Relaxed structures: Ti2Cu

Films of Ti2Cu with (100) faces were cut to different thicknesses. Each has the bulk's composition, and bare surfaces. The in-plane lattice was held at the bulk's, and all atoms relaxed.

The (100) surface of Ti2Cu (I4/mmm), 4.3 Å film, relaxed in r2SCAN (VASP):
9
Lattice="10.688 0 0 0 2.9255 0 0 0 15.8965" pbc="T T F"
Cu 5.344 1.463 6.351
Ti 1.846 1.463 6.674
Ti 8.842 1.463 6.674
Cu 0 0 7.948
Ti 3.839 0 7.948
Ti 6.849 0 7.948
Ti 1.846 1.463 9.223
Ti 8.842 1.463 9.223
Cu 5.344 1.463 9.545

The (100) surface of Ti2Cu (I4/mmm), 4.3 Å film, relaxed in PBEsol (GPAW):
9
Lattice="10.603 0 0 0 2.9004 0 0 0 15.8965" pbc="T T F"
Cu 5.301 1.45 6.367
Ti 1.845 1.45 6.675
Ti 8.758 1.45 6.675
Cu 0 0 7.948
Ti 3.8 0 7.948
Ti 6.803 0 7.948
Ti 1.845 1.45 9.221
Ti 8.758 1.45 9.221
Cu 5.301 1.45 9.53

The (100) surface of Ti2Cu (I4/mmm), 5.8 Å film, relaxed in r2SCAN (VASP):
12
Lattice="10.688 0 0 0 2.9255 0 0 0 17.3447" pbc="T T F"
Ti 2.151 1.463 6.519
Ti 8.537 1.463 6.519
Cu 5.344 1.463 6.605
Cu 0 0 7.293
Ti 3.781 0 8.156
Ti 6.907 0 8.156
Ti 1.563 1.463 9.189
Ti 9.125 1.463 9.189
Cu 5.344 1.463 10.052
Cu 0 0 10.739
Ti 3.193 0 10.825
Ti 7.495 0 10.825

The (100) surface of Ti2Cu (I4/mmm), 5.8 Å film, relaxed in PBEsol (GPAW):
12
Lattice="10.603 0 0 0 2.9004 0 0 0 17.3447" pbc="T T F"
Ti 2.217 1.45 6.539
Ti 8.386 1.45 6.539
Cu 5.301 1.45 6.641
Cu 0 0 7.253
Ti 3.769 0 8.202
Ti 6.834 0 8.202
Ti 1.533 1.45 9.143
Ti 9.07 1.45 9.143
Cu 5.301 1.45 10.092
Cu 0 0 10.704
Ti 3.085 0 10.805
Ti 7.518 0 10.805

The (100) surface of Ti2Cu (I4/mmm), 7.2 Å film, relaxed in r2SCAN (VASP):
15
Lattice="10.688 0 0 0 2.9255 0 0 0 18.793" pbc="T T F"
Ti 1.842 1.463 6.512
Ti 8.846 1.463 6.512
Cu 5.344 1.463 6.625
Cu 0 0 7.64
Ti 3.576 0 7.976
Ti 7.112 0 7.976
Ti 1.593 1.463 9.396
Cu 5.344 1.463 9.396
Ti 9.095 1.463 9.396
Ti 3.576 0 10.817
Ti 7.112 0 10.817
Cu 0 0 11.153
Cu 5.344 1.463 12.168
Ti 1.842 1.463 12.281
Ti 8.846 1.463 12.281

The (100) surface of Ti2Cu (I4/mmm), 7.2 Å film, relaxed in PBEsol (GPAW):
15
Lattice="10.603 0 0 0 2.9004 0 0 0 18.793" pbc="T T F"
Ti 1.853 1.45 6.536
Ti 8.75 1.45 6.536
Cu 5.301 1.45 6.638
Cu 0 0 7.675
Ti 3.551 0 7.989
Ti 7.052 0 7.989
Ti 1.581 1.45 9.396
Cu 5.301 1.45 9.396
Ti 9.022 1.45 9.396
Ti 3.551 0 10.804
Ti 7.052 0 10.804
Cu 0 0 11.118
Cu 5.301 1.45 12.155
Ti 1.853 1.45 12.257
Ti 8.75 1.45 12.257
